Computed properties of BaCa2Zn2 (Cmmm)

This crystal was modelled from SrCa2Zn2 (Cmmm) by replacing Sr by Ba.

PBEsol: plane-wave DFT, gave the structure
HSE06: hybrid DFT, relaxed for itself
MACE-MPA-0: machine-learned potential, relaxed for itself
r2SCAN: meta-GGA DFT, relaxed for itself

Computing times, on virtual CPUs of a shared AMD EPYC server
Method | k-points | One run
PBEsol | 9×9×9 | 39 s on 1 CPU
r2SCAN | 9×9×9 | 45 s on 1 CPU
HSE06 | 7×7×7 | 86 s on 6 CPUs
HISS | 7×7×7 | 78 s on 6 CPUs
MACE-MPA-0 | n/a | under 1 s on 1 CPU
One run is the wall time to compute the 5-atom cell from scratch, at fixed geometry with those k-points, plus any analysis of its bands, orbitals and charges, which differs between methods.

HSE06 tends to make a metal's bands too wide and its moments too large, so a GGA is often nearer to measurement. The density of states is a broadened average over interpolated bands, and can be 20% or more from the value at the Fermi level itself.

The crystal is orthorhombic (Cmmm). Its primitive cell in POSCAR format:
BaCa2Zn2
1.0
2.2239 -8.3184 0
2.2239 8.3184 0
0 0 4.2942
Ca Zn Ba
2 2 1
Direct
0.6594 0.3406 0.5
0.3406 0.6594 0.5
0.7918 0.2082 0
0.2082 0.7918 0
0 0 0

Property | Method and value
Formation energy (eV/atom) | PBEsol gives −0.155, HSE06 gives −0.159, MACE-MPA-0 gives −0.182, r2SCAN gives −0.178
Volume per atom (Å³) | PBEsol gives 31.78, HSE06 gives 34.88, MACE-MPA-0 gives 33.04, r2SCAN gives 33.56
Bulk modulus (GPa) | PBEsol gives 23, HSE06 gives 21, MACE-MPA-0 gives 19, r2SCAN gives 22
Density of states at E_F (states/eV per atom) | PBEsol gives 0.98, HSE06 gives 0.66, r2SCAN gives 0.87
Shear modulus (GPa) | PBEsol gives 13, HSE06 gives 12, MACE-MPA-0 gives 10, r2SCAN gives 12
Debye temperature from elasticity (K) | PBEsol gives 197, HSE06 gives 195, MACE-MPA-0 gives 178, r2SCAN gives 191
Highest phonon at Γ (cm⁻¹) | PBEsol gives 173, HSE06 gives 169, MACE-MPA-0 gives 152, r2SCAN gives 172

It has no band gap in PBEsol. It has none in HSE06 or HISS either.

At 0 K, PBEsol finds no imaginary vibration at the zone centre.